Relaxed structures: SrMgSi

Films of SrMgSi with (100) faces were cut to different thicknesses. Each has the bulk's composition, and bare surfaces. The in-plane lattice was held at the bulk's, and all atoms relaxed.

SrMgSi (Pnma), relaxed in r2SCAN:
{"group": "Pnma", "cell": {"a": 7.817, "b": 4.606, "c": 8.454}, "sites": [["Mg", "4c", 0.1432, 0.25, 0.4348], ["Si", "4c", 0.2171, 0.75, 0.6078], ["Sr", "4c", 0.0142, 0.25, 0.8153]]}

SrMgSi (Pnma), relaxed in r2SCAN+rVV10:
{"group": "Pnma", "cell": {"a": 7.795, "b": 4.6, "c": 8.406}, "sites": [["Mg", "4c", 0.1442, 0.25, 0.434], ["Si", "4c", 0.2171, 0.75, 0.6077], ["Sr", "4c", 0.0138, 0.25, 0.815]]}

The (100) surface of SrMgSi (Pnma), 3.9 Å film, relaxed in r2SCAN:
6
Lattice="4.6058 0 0 0 8.4533 0 0 0 16.3694" pbc="T T F"
Mg 3.454 6.692 6.785
Sr 3.454 2.531 7.153
Si 1.151 0.12 7.408
Si 3.454 8.333 8.962
Sr 1.151 5.922 9.216
Mg 1.151 1.761 9.585

The (100) surface of SrMgSi (Pnma), 3.9 Å film, relaxed in PBEsol:
6
Lattice="4.5832 0 0 0 8.3482 0 0 0 16.3694" pbc="T T F"
Mg 3.437 6.577 6.782
Sr 3.437 2.488 7.159
Si 1.146 0.118 7.412
Si 3.437 8.231 8.957
Sr 1.146 5.86 9.211
Mg 1.146 1.771 9.587

The (100) surface of SrMgSi (Pnma), 7.7 Å film, relaxed in r2SCAN:
12
Lattice="4.6058 0 0 0 8.4533 0 0 0 20.2336" pbc="T T F"
Mg 3.454 8.116 5.868
Si 1.151 0.41 6.673
Sr 3.454 2.365 7.823
Sr 1.151 6.194 8.316
Mg 1.151 0.621 9.577
Si 1.151 3.427 9.878
Si 3.454 7.654 10.355
Mg 3.454 4.848 10.656
Sr 3.454 1.967 11.918
Sr 1.151 6.591 12.41
Si 3.454 4.637 13.56
Mg 1.151 3.889 14.365

The (100) surface of SrMgSi (Pnma), 7.7 Å film, relaxed in PBEsol:
12
Lattice="4.5832 0 0 0 8.3482 0 0 0 20.2336" pbc="T T F"
Mg 3.437 7.959 6.007
Si 1.146 0.452 6.755
Sr 3.437 2.359 7.864
Sr 1.146 6.099 8.317
Mg 1.146 0.621 9.595
Si 1.146 3.381 9.917
Si 3.437 7.555 10.317
Mg 3.437 4.795 10.639
Sr 3.437 1.925 11.917
Sr 1.146 6.533 12.369
Si 3.437 4.626 13.479
Mg 1.146 3.784 14.226

The (100) surface of SrMgSi (Pnma), 11.6 Å film, relaxed in r2SCAN:
18
Lattice="4.6058 0 0 0 8.4533 0 0 0 24.0978" pbc="T T F"
Si 1.151 0.817 6.699
Mg 3.454 8.162 6.987
Sr 3.454 2.76 7.764
Sr 1.151 6.075 8.352
Mg 1.151 0.671 9.359
Si 3.454 7.484 9.932
Si 1.151 3.406 10.23
Mg 3.454 4.794 10.875
Sr 3.454 1.618 11.89
Sr 1.151 6.835 12.208
Mg 1.151 3.659 13.223
Si 3.454 5.047 13.868
Si 1.151 0.97 14.165
Mg 3.454 7.782 14.739
Sr 3.454 2.378 15.746
Sr 1.151 5.693 16.334
Mg 1.151 0.292 17.11
Si 3.454 7.637 17.399

The (100) surface of SrMgSi (Pnma), 11.6 Å film, relaxed in PBEsol:
18
Lattice="4.5832 0 0 0 8.3482 0 0 0 24.0978" pbc="T T F"
Si 1.146 0.834 6.737
Mg 3.437 8.031 7.019
Sr 3.437 2.718 7.832
Sr 1.146 5.973 8.367
Mg 1.146 0.664 9.402
Si 3.437 7.398 9.943
Si 1.146 3.361 10.262
Mg 3.437 4.749 10.886
Sr 3.437 1.6 11.906
Sr 1.146 6.748 12.192
Mg 1.146 3.6 13.212
Si 3.437 4.987 13.836
Si 1.146 0.95 14.154
Mg 3.437 7.684 14.696
Sr 3.437 2.376 15.731
Sr 1.146 5.63 16.266
Mg 1.146 0.317 17.079
Si 3.437 7.514 17.361

The (100) surface of SrMgSi (Pnma), 15.5 Å film, relaxed in r2SCAN:
24
Lattice="4.6058 0 0 0 8.4533 0 0 0 27.9621" pbc="T T F"
Si 1.151 0.781 6.674
Mg 3.454 8.115 6.94
Sr 3.454 2.692 7.774
Sr 1.151 6.007 8.313
Mg 1.151 0.604 9.329
Si 3.454 7.422 9.876
Si 1.151 3.326 10.242
Mg 3.454 4.746 10.857
Sr 3.454 1.526 11.905
Sr 1.151 6.807 12.172
Mg 1.151 3.63 13.146
Si 3.454 5.065 13.758
Si 1.151 0.838 14.204
Mg 3.454 7.857 14.816
Sr 3.454 2.58 15.79
Sr 1.151 5.752 16.057
Mg 1.151 0.52 17.105
Si 3.454 7.552 17.72
Si 1.151 3.196 18.086
Mg 3.454 4.831 18.633
Sr 3.454 1.78 19.649
Sr 1.151 6.918 20.188
Mg 1.151 3.888 21.022
Si 3.454 5.007 21.288

The (100) surface of SrMgSi (Pnma), 15.5 Å film, relaxed in PBEsol:
24
Lattice="4.5832 0 0 0 8.3482 0 0 0 27.9621" pbc="T T F"
Si 1.146 0.798 6.732
Mg 3.437 7.985 6.993
Sr 3.437 2.653 7.854
Sr 1.146 5.907 8.354
Mg 1.146 0.599 9.391
Si 3.437 7.336 9.906
Si 1.146 3.283 10.288
Mg 3.437 4.701 10.881
Sr 3.437 1.513 11.93
Sr 1.146 6.723 12.183
Mg 1.146 3.572 13.175
Si 3.437 5.019 13.767
Si 1.146 0.845 14.195
Mg 3.437 7.746 14.787
Sr 3.437 2.549 15.779
Sr 1.146 5.687 16.032
Mg 1.146 0.527 17.081
Si 3.437 7.457 17.674
Si 1.146 3.162 18.056
Mg 3.437 4.773 18.571
Sr 3.437 1.733 19.608
Sr 1.146 6.827 20.108
Mg 1.146 3.811 20.969
Si 3.437 4.972 21.23

The (100) surface of SrMgSi (Pnma), 15.5 Å film, relaxed in r2SCAN+rVV10:
24
Lattice="4.5998 0 0 0 8.4074 0 0 0 27.9621" pbc="T T F"
Si 1.15 0.783 6.69
Mg 3.45 8.066 6.927
Sr 3.45 2.678 7.803
Sr 1.15 5.97 8.314
Mg 1.15 0.603 9.347
Si 3.45 7.388 9.881
Si 1.15 3.309 10.257
Mg 3.45 4.725 10.863
Sr 3.45 1.519 11.914
Sr 1.15 6.767 12.171
Mg 1.15 3.601 13.156
Si 3.45 5.036 13.757
Si 1.15 0.832 14.205
Mg 3.45 7.805 14.806
Sr 3.45 2.563 15.791
Sr 1.15 5.722 16.048
Mg 1.15 0.521 17.099
Si 3.45 7.512 17.705
Si 1.15 3.184 18.081
Mg 3.45 4.806 18.615
Sr 3.45 1.766 19.648
Sr 1.15 6.882 20.16
Mg 1.15 3.863 21.035
Si 3.45 4.987 21.272
